Zr2WSiGe (Pmc21)

Zr2WSiGe was derived from Zr2WSi2 (P4/mbm) by making a 2 + 2 superlattice of Si and Ge (100) planes (on the ordered crystal's own axes).

Method
VASP relaxed the cell in r2SCAN, with PBE PAW potentials (Si, Ge_d, Zr_sv, W_sv), a 500 eV cutoff, Gaussian smearing of 0.1 eV. That geometry also served for LDA (Quantum ESPRESSO). A copy was also relaxed with PBEsol (GPAW) and the machine-learned potential PET-MAD-S 1.6.

Computing times, on virtual CPUs of a shared Intel Xeon server
Method | k-points | One run
r2SCAN (VASP) | 9×5×5 | not given
r2SCAN (GPAW) | 9×5×5 | 3.8 min on 8 CPUs
PBEsol (GPAW) | 9×5×5 | 3.7 min on 2 CPUs
LDA (Quantum ESPRESSO) | 9×5×5 | not given
MGGAC (VASP) | 9×5×5 | not given
TPSS (VASP) | 9×5×5 | not given
PET-MAD-S 1.6 | n/a | under 1 s on 1 CPU
One run is the wall time to compute the 10-atom cell from scratch, at fixed geometry with those k-points, plus any analysis of its bands, orbitals and charges, which differs between methods.

The density of states is a broadened average over interpolated bands, and can be 20% or more from the value at the Fermi level itself.

Structure
The crystal is orthorhombic (Pmc21). Its primitive cell in POSCAR format:
Zr2WSiGe
1.0
3.8119 0 0
0 6.725 0
0 0 6.7865
Ge Si Zr W
2 2 4 2
Direct
0.5 0.1283 0.6293
0.5 0.6283 0.8707
0.5 0.8711 0.3665
0.5 0.3711 0.1335
0 0.3198 0.8357
0 0.6771 0.1742
0 0.8198 0.6643
0 0.1771 0.3258
0.5 0.0037 0.0052
0.5 0.5037 0.4948

Properties
Formation energy (eV/atom): r2SCAN gives −0.718, PBEsol gives −0.743, PET-MAD-S 1.6 gives −0.704
Volume per atom (Å³): r2SCAN gives 17.40, PBEsol gives 17.02, PET-MAD-S 1.6 gives 17.34
Bulk modulus (GPa): PET-MAD-S 1.6 gives 151
Density of states within 0.4 eV of E_F (states/eV per atom): r2SCAN gives 0.32, PBEsol gives 0.36, LDA gives 0.37

It has no band gap in r2SCAN, and the states at the Fermi level are mainly W d and Zr d.

Stability
At 0 K, PET-MAD-S 1.6 finds no imaginary vibration in a supercell of 80 atoms.